Crystal record: Ge2Bi2Se5 (P-3m1)

The starting structure is that of Ge2Sb2Te5 (P-3m1), with Sb replaced by Bi and Te replaced by Se.

Structure relaxed by r2SCAN+rVV10 in the program VASP. Also run on that structure: the hybrid PBE0@PBE (GPAW) and LDA (GPAW). Relaxed separately: rev-vdW-DF2 (VASP).

Computing times, on virtual CPUs of a shared AMD EPYC server
Method | k-points | One run
r2SCAN+rVV10 (VASP) | 8×8×2 | not given
rev-vdW-DF2 (VASP) | 8×8×2 | not given
LDA (GPAW) | 8×8×2 | 2.2 min on 2 CPUs
r2SCAN (VASP) | 8×8×2 | not given
PBE0@PBE (GPAW) | 4×4×1 | 58 s on 2 CPUs
One run is the wall time to compute the 9-atom cell from scratch, at fixed geometry with those k-points, plus any analysis of its bands, orbitals and charges, which differs between methods.

Spin-orbit coupling is left out of the properties listed below, though the crystal holds Bi. A review of the runs doubts the band gap from PBE0@PBE (GPAW), as the k-mesh, or the interpolation on it, may be too coarse.

data_Ge2Bi2Se5
_symmetry_space_group_name_H-M 'P-3m1'
_symmetry_Int_Tables_number 164
_cell_length_a 4.062
_cell_length_b 4.062
_cell_length_c 16.331
_cell_angle_alpha 90
_cell_angle_beta 90
_cell_angle_gamma 120
loop_
_atom_site_label
_atom_site_fract_x
_atom_site_fract_y
_atom_site_fract_z
Ge1 0.6667 0.3333 0.0972
Se1 0 0 0
Se2 0.3333 0.6667 0.1927
Se3 0.6667 0.3333 0.4128
Bi1 0 0 0.315

Ge has 6 Se at 2.82 to 2.83 Å; Bi has 6 Se at 2.84 to 3.08 Å.

Property | Method and value
Band gap (eV) | r2SCAN+rVV10 gives 0.60, PBE0@PBE gives 1.35, rev-vdW-DF2 gives 0.30, LDA gives 0.33
Formation energy (eV/atom) | r2SCAN+rVV10 gives −0.308, rev-vdW-DF2 gives −0.320
Volume per atom (Å³) | r2SCAN+rVV10 gives 25.92, rev-vdW-DF2 gives 26.11
Harmonic-mean electron mass (m_e) | r2SCAN+rVV10 gives 0.168, LDA gives 0.143
Harmonic-mean hole mass (m_e) | r2SCAN+rVV10 gives 0.24, LDA gives 0.23

In r2SCAN+rVV10 the gap is direct; the valence edge is mainly Se p; the conduction edge is mainly Ge p, Se s and Bi p.